Ca3GeAs (Pm-3m)

Ca3GeAs was modelled from Ca3GeN (Pm-3m) by replacing N by As.

The geometry is from PBE (VASP, 520 eV cutoff) under symmetry constraints. Values from the machine-learned potential SevenNet-0 follow a separate relaxation.

Computing times, on virtual CPUs of a shared server
Method | k-points | One run
PBE (VASP) | 8×8×8 | 2.3 min on 1 CPU
MS2 (VASP) | 8×8×8 | 5.3 min on 1 CPU
SevenNet-0 | n/a | under 1 s on 1 CPU
One run is the wall time to compute the 5-atom cell from scratch, at fixed geometry with those k-points, plus any analysis of its bands, orbitals and charges, which differs between methods.

A machine-learned potential finds that this structure, once disturbed, distorts and gains at least 211 meV per atom. The plasma energy is the unscreened one, from the bands' slopes on the Fermi surface, which was sampled on a fine grid of its own, and not on the k-mesh. It is not the plasmon's energy, which is shifted by transitions between bands. Among metals that have been measured, Drude fits to optical data mostly come within 10% of such values for simple and noble metals. They are up to about 40% lower for transition metals and their compounds, and lower still for strongly correlated ones. The product ρλ of resistivity and mean free path follows from the Fermi surface alone, which was sampled on a fine grid of its own, and not on the k-mesh. It assumes one mean free path λ for all electrons, and gives neither ρ nor λ by itself. The smaller it is, the less resistivity a thin film's or wire's surfaces add. As a guide to real films it is rough: among metals that have been measured, fits to resistivity against thickness match it for some, and are larger for most, at times tenfold.

Property | PBE | SevenNet-0
Formation energy (eV/atom) | −0.516 | −0.584
Volume per atom (Å³) | 33.34 | 33.63
Drude plasma energy (mean over directions), in eV | 2.17 | n/a
Resistivity times mean free path, ρλ (mean over directions), in 10⁻¹⁶ Ω m² | 22.6 | n/a

It has no band gap in PBE, and the states at the Fermi level are mainly Ge p and Ca d.

At 0 K, PBE finds it unstable, with imaginary vibration at the zone centre (down to 26i cm⁻¹).

The crystal is cubic (Pm-3m). Its primitive cell in fractional coordinates:
a, b, c = 5.504, 5.504, 5.504 Å; α, β, γ = 90°, 90°, 90°
As 0.5 0.5 0.5
Ca 0.5 0 0.5
Ca 0 0.5 0.5
Ca 0.5 0.5 0
Ge 0 0 0